Relaxed structures: BeCu

Films of BeCu with (110) faces were cut to different thicknesses. Each has the bulk's composition, and bare surfaces. The in-plane lattice was held at the bulk's, and all atoms relaxed.

BeCu (Pm-3m), relaxed in r2SCAN (our DFT code):
{"group": "Pm-3m", "cell": {"a": 2.672}, "sites": [["Be", "1b", 0.5, 0.5, 0.5], ["Cu", "1a", 0, 0, 0]]}

BeCu (Pm-3m), relaxed in PBEsol (our DFT code):
{"group": "Pm-3m", "cell": {"a": 2.663}, "sites": [["Be", "1b", 0.5, 0.5, 0.5], ["Cu", "1a", 0, 0, 0]]}

BeCu (Pm-3m), relaxed in TM (VASP):
{"group": "Pm-3m", "cell": {"a": 2.661}, "sites": [["Be", "1b", 0.5, 0.5, 0.5], ["Cu", "1a", 0, 0, 0]]}

The (110) surface of BeCu (Pm-3m), 3.8 Å film, relaxed in r2SCAN (our DFT code):
4
Lattice="2.672 0 0 0 3.7788 0 0 0 14.8845" pbc="T T F"
Cu 0 1.889 6.373
Be 1.336 0 6.708
Be 1.336 1.889 8.176
Cu 0 0 8.511

The (110) surface of BeCu (Pm-3m), 3.8 Å film, relaxed in PBEsol (our DFT code):
4
Lattice="2.6625 0 0 0 3.7654 0 0 0 14.8845" pbc="T T F"
Cu 0 1.883 6.384
Be 1.331 0 6.7
Be 1.331 1.883 8.184
Cu 0 0 8.501

The (110) surface of BeCu (Pm-3m), 3.8 Å film, relaxed in TM (VASP):
4
Lattice="2.6606 0 0 0 3.7626 0 0 0 14.8845" pbc="T T F"
Cu 0 1.881 6.391
Be 1.33 0 6.692
Be 1.33 1.881 8.193
Cu 0 0 8.493

The (110) surface of BeCu (Pm-3m), 9.4 Å film, relaxed in r2SCAN (our DFT code):
10
Lattice="2.672 0 0 0 3.7788 0 0 0 20.538" pbc="T T F"
Be 1.336 0 6.525
Cu 0 1.889 6.51
Cu 0 0 8.405
Be 1.336 1.889 8.356
Be 1.336 0 10.269
Cu 0 1.889 10.269
Cu 0 0 12.133
Be 1.336 1.889 12.182
Be 1.336 0 14.013
Cu 0 1.889 14.028

The (110) surface of BeCu (Pm-3m), 9.4 Å film, relaxed in PBEsol (our DFT code):
10
Lattice="2.6625 0 0 0 3.7654 0 0 0 20.538" pbc="T T F"
Be 1.331 0 6.533
Cu 0 1.883 6.523
Cu 0 0 8.408
Be 1.331 1.883 8.365
Be 1.331 0 10.269
Cu 0 1.883 10.269
Cu 0 0 12.13
Be 1.331 1.883 12.173
Be 1.331 0 14.005
Cu 0 1.883 14.015

The (110) surface of BeCu (Pm-3m), 9.4 Å film, relaxed in TM (VASP):
10
Lattice="2.6606 0 0 0 3.7626 0 0 0 20.538" pbc="T T F"
Be 1.33 0 6.535
Cu 0 1.881 6.508
Cu 0 0 8.414
Be 1.33 1.881 8.361
Be 1.33 0 10.269
Cu 0 1.881 10.269
Cu 0 0 12.124
Be 1.33 1.881 12.177
Be 1.33 0 14.003
Cu 0 1.881 14.03

The (110) surface of BeCu (Pm-3m), 15.1 Å film, relaxed in r2SCAN (our DFT code):
16
Lattice="2.672 0 0 0 3.7788 0 0 0 26.1916" pbc="T T F"
Be 1.336 0 6.524
Cu 0 1.889 6.498
Be 1.336 1.889 8.331
Cu 0 0 8.404
Cu 0 1.889 10.236
Be 1.336 0 10.284
Be 1.336 1.889 12.142
Cu 0 0 12.157
Cu 0 1.889 14.034
Be 1.336 0 14.05
Be 1.336 1.889 15.907
Cu 0 0 15.956
Cu 0 1.889 17.787
Be 1.336 0 17.861
Cu 0 0 19.694
Be 1.336 1.889 19.667

The (110) surface of BeCu (Pm-3m), 15.1 Å film, relaxed in PBEsol (our DFT code):
16
Lattice="2.6625 0 0 0 3.7654 0 0 0 26.1916" pbc="T T F"
Be 1.331 0 6.545
Cu 0 1.883 6.52
Be 1.331 1.883 8.35
Cu 0 0 8.419
Cu 0 1.883 10.246
Be 1.331 0 10.293
Be 1.331 1.883 12.145
Cu 0 0 12.161
Be 1.331 0 14.047
Cu 0 1.883 14.031
Cu 0 0 15.945
Be 1.331 1.883 15.898
Be 1.331 0 17.842
Cu 0 1.883 17.772
Be 1.331 1.883 19.647
Cu 0 0 19.671

The (110) surface of BeCu (Pm-3m), 20.7 Å film, relaxed in r2SCAN (our DFT code) (doubtful):
22
Lattice="2.672 0 0 0 3.7788 0 0 0 31.8451" pbc="T T F"
Be 1.336 0 6.521
Cu 0 1.889 6.501
Be 1.336 1.889 8.334
Cu 0 0 8.401
Cu 0 1.889 10.237
Be 1.336 0 10.279
Cu 0 0 12.145
Be 1.336 1.889 12.139
Be 1.336 0 14.031
Cu 0 1.889 14.032
Cu 0 0 15.923
Be 1.336 1.889 15.923
Be 1.336 0 17.814
Cu 0 1.889 17.813
Cu 0 0 19.7
Be 1.336 1.889 19.706
Be 1.336 0 21.566
Cu 0 1.889 21.608
Cu 0 0 23.444
Be 1.336 1.889 23.511
Be 1.336 0 25.324
Cu 0 1.889 25.344

The (110) surface of BeCu (Pm-3m), 20.7 Å film, relaxed in PBEsol (our DFT code):
22
Lattice="2.6625 0 0 0 3.7654 0 0 0 31.8451" pbc="T T F"
Cu 0 1.883 6.534
Be 1.331 0 6.553
Cu 0 0 8.427
Be 1.331 1.883 8.363
Be 1.331 0 10.298
Cu 0 1.883 10.258
Cu 0 0 12.159
Be 1.331 1.883 12.153
Be 1.331 0 14.039
Cu 0 1.883 14.039
Cu 0 0 15.923
Be 1.331 1.883 15.923
Be 1.331 0 17.806
Cu 0 1.883 17.806
Cu 0 0 19.686
Be 1.331 1.883 19.692
Be 1.331 0 21.547
Cu 0 1.883 21.587
Cu 0 0 23.418
Be 1.331 1.883 23.482
Be 1.331 0 25.292
Cu 0 1.883 25.311
